Relaxed structures: La2AgGa2

One point defect at a time was put into La2AgGa2: Ga vacancy (9-fold site); La-on-Ag antisite; La vacancy (11-fold site). The perfect cell has 30 atoms. Its lattice was held, and the atoms relaxed.

La2AgGa2 (C2/m), relaxed in r2SCAN:
{"group": "C2/m", "cell": {"a": 10.983, "b": 4.675, "c": 11.348, "beta": 118.71}, "sites": [["Ag", "4i", 0.1106, 0.5, 0.8448], ["Ga", "4i", 0.0697, 0, 0.9384], ["Ga", "4i", 0.1248, 0.5, 0.6058], ["La", "4i", 0.0811, 0, 0.3898], ["La", "4i", 0.1964, 0.5, 0.1667]]}

A neutral Ga vacancy (9-fold site) in La2AgGa2 (C2/m), 30-atom cell, relaxed in r2SCAN:
29
Lattice="5.4917 -7.0119 0.005 -5.4917 -7.0119 -0.005 5.461 0 -9.948" pbc="T T T"
Ga 4.313 -9.382 -9.33
Ga 4.313 -4.642 -9.33
Ga 9.911 -7.012 -9.246
Ag 3.385 -7.012 -8.484
La 1.223 -9.404 -8.374
La 1.223 -4.62 -8.374
Ag 3.442 -11.715 -8.339
La 6.709 -7.012 -8.332
Ag 3.442 -2.309 -8.339
La 4.253 -9.312 -6.054
La 4.253 -4.711 -6.054
Ga 1.947 -11.662 -6.045
La -1.271 -7.012 -6.018
Ga 1.947 -2.362 -6.045
Ga 3.573 -11.696 -3.939
Ga 3.465 -7.012 -3.93
La 6.701 -7.012 -3.89
Ga 3.573 -2.328 -3.939
La 1.277 -9.415 -3.808
La 1.277 -4.609 -3.808
La -1.269 -7.012 -1.686
Ag 2.063 -11.691 -1.558
La 4.221 -9.339 -1.618
Ag 2.005 -7.012 -1.583
La 4.221 -4.684 -1.618
Ag 2.063 -2.333 -1.558
Ga 1.071 -9.344 -0.613
Ga -4.401 -7.012 -0.65
Ga 1.071 -4.68 -0.613

A neutral Ga vacancy (9-fold site) in La2AgGa2 (C2/m), 30-atom cell, relaxed in PBEsol:
29
Lattice="5.3847 -6.975 0.0429 -5.3847 -6.975 -0.0429 5.2857 0 -9.6256" pbc="T T T"
Ga 4.105 -9.323 -9.04
Ga 9.522 -6.975 -9.029
Ga 4.105 -4.627 -9.04
Ag 3.187 -11.659 -8.187
Ag 3.109 -6.975 -8.215
Ag 3.187 -2.291 -8.187
La 1.01 -9.354 -8.024
La 6.366 -6.975 -7.953
La 1.01 -4.596 -8.024
Ga 1.858 -11.642 -5.868
La -1.252 -6.975 -5.91
Ga 1.858 -2.308 -5.868
La 4.081 -9.264 -5.845
La 4.081 -4.686 -5.845
Ga 3.506 -11.653 -3.8
Ga 3.412 -6.975 -3.763
Ga 3.506 -2.297 -3.8
La 1.277 -9.337 -3.741
La 6.593 -6.975 -3.715
La 1.277 -4.612 -3.741
La -1.134 -6.975 -1.671
La 4.255 -9.328 -1.632
La 4.255 -4.622 -1.632
Ag 2.105 -11.629 -1.432
Ag 2.105 -6.975 -1.413
Ag 2.105 -2.32 -1.432
Ga 1.108 -9.293 -0.566
Ga -4.254 -6.975 -0.59
Ga 1.108 -4.657 -0.566

A neutral La-on-Ag antisite in La2AgGa2 (C2/m), 30-atom cell, relaxed in r2SCAN:
30
Lattice="5.4917 -7.0119 0.005 -5.4917 -7.0119 -0.005 5.461 0 -9.948" pbc="T T T"
Ga 4.474 -9.397 -9.331
Ga 9.907 -7.012 -9.251
Ga 4.474 -4.627 -9.331
La 2.945 -7.012 -8.519
Ag 3.36 -11.694 -8.439
Ag 3.36 -2.33 -8.439
La 1.073 -9.457 -8.29
La 6.696 -7.012 -8.289
La 1.073 -4.566 -8.29
Ga 1.937 -11.673 -6.055
La -1.327 -7.012 -6.053
Ga 1.937 -2.351 -6.055
La 4.213 -9.41 -6.011
La 4.213 -4.614 -6.011
Ga 1.722 -7.012 -5.795
La 6.763 -7.012 -3.975
Ga 3.526 -11.684 -3.896
Ga 3.556 -7.012 -3.947
Ga 3.526 -2.34 -3.896
La 1.243 -9.385 -3.835
La 1.243 -4.638 -3.835
La -1.068 -7.012 -1.799
La 4.32 -9.355 -1.67
La 4.32 -4.669 -1.67
Ag 2.2 -11.767 -1.456
Ag 2.133 -7.012 -1.539
Ag 2.2 -2.257 -1.456
Ga -4.573 -7.012 -0.854
Ga 1.234 -9.378 -0.618
Ga 1.234 -4.645 -0.618

A neutral La-on-Ag antisite in La2AgGa2 (C2/m), 30-atom cell, relaxed in PBEsol:
30
Lattice="5.3847 -6.975 0.0429 -5.3847 -6.975 -0.0429 5.2857 0 -9.6256" pbc="T T T"
Ga 4.287 -9.356 -9.085
Ga 4.287 -4.594 -9.085
Ga 9.539 -6.975 -8.981
Ag 3.148 -11.607 -8.243
La 2.833 -6.975 -8.177
Ag 3.148 -2.343 -8.243
La 0.89 -9.33 -7.98
La 6.391 -6.975 -7.982
La 0.89 -4.62 -7.98
Ga 1.808 -11.6 -5.905
La -1.457 -6.975 -5.88
Ga 1.808 -2.35 -5.905
La 4.035 -9.36 -5.811
La 4.035 -4.59 -5.811
Ga 1.539 -6.975 -5.545
La 6.665 -6.975 -3.873
Ga 3.44 -6.975 -3.791
Ga 3.443 -11.623 -3.746
La 1.206 -9.373 -3.699
La 1.206 -4.577 -3.699
Ga 3.443 -2.327 -3.746
La -0.912 -6.975 -1.837
La 4.364 -9.293 -1.692
La 4.364 -4.657 -1.692
Ag 2.206 -6.975 -1.388
Ag 2.267 -11.723 -1.314
Ag 2.267 -2.227 -1.314
Ga -4.421 -6.975 -0.848
Ga 1.284 -9.354 -0.566
Ga 1.284 -4.596 -0.566

A neutral La vacancy (11-fold site) in La2AgGa2 (C2/m), 30-atom cell, relaxed in r2SCAN:
29
Lattice="5.4917 -7.0119 0.005 -5.4917 -7.0119 -0.005 5.461 0 -9.948" pbc="T T T"
Ga 4.367 -9.336 -9.449
Ga 4.367 -4.688 -9.449
Ga 9.86 -7.012 -9.219
Ag 3.389 -7.012 -8.609
Ag 3.349 -11.636 -8.42
Ag 3.349 -2.388 -8.42
La 1.158 -9.298 -8.272
La 6.681 -7.012 -8.335
La 1.158 -4.725 -8.272
La 4.22 -9.239 -6.133
La -1.375 -7.012 -6.075
La 4.22 -4.785 -6.133
Ga 1.898 -11.601 -6.02
Ga 1.844 -7.012 -5.974
Ga 1.898 -2.423 -6.02
Ga 3.403 -11.437 -3.956
Ga 3.403 -2.587 -3.956
Ga 3.558 -7.012 -3.938
La 1.056 -9.2 -3.762
La 6.982 -7.012 -3.754
La 1.056 -4.823 -3.762
La 4.308 -9.263 -1.685
La 4.308 -4.761 -1.685
Ag 2.248 -11.756 -1.476
Ag 2.06 -7.012 -1.504
Ag 2.248 -2.268 -1.476
Ga -4.461 -7.012 -0.662
Ga 1.235 -9.413 -0.533
Ga 1.235 -4.611 -0.533

A neutral La vacancy (11-fold site) in La2AgGa2 (C2/m), 30-atom cell, relaxed in PBEsol:
29
Lattice="5.3847 -6.975 0.0429 -5.3847 -6.975 -0.0429 5.2857 0 -9.6256" pbc="T T T"
Ga 4.192 -9.272 -9.203
Ga 4.192 -4.678 -9.203
Ga 9.534 -6.975 -8.905
Ag 3.166 -6.975 -8.372
Ag 3.164 -11.569 -8.193
Ag 3.164 -2.381 -8.193
La 0.979 -9.24 -7.966
La 6.414 -6.975 -7.992
La 0.979 -4.71 -7.966
La 4.078 -9.199 -5.974
La 4.078 -4.751 -5.974
Ga 1.795 -11.531 -5.837
La -1.437 -6.975 -5.846
Ga 1.774 -6.975 -5.84
Ga 1.795 -2.419 -5.837
Ga 3.308 -11.345 -3.798
Ga 3.483 -6.975 -3.807
Ga 3.308 -2.605 -3.798
La 0.996 -9.118 -3.624
La 6.857 -6.975 -3.636
La 0.996 -4.832 -3.624
La 4.333 -9.186 -1.666
La 4.333 -4.764 -1.666
Ag 2.273 -11.699 -1.381
Ag 2.098 -6.975 -1.388
Ag 2.273 -2.251 -1.381
Ga -4.301 -6.975 -0.638
Ga 1.28 -9.375 -0.489
Ga 1.28 -4.575 -0.489
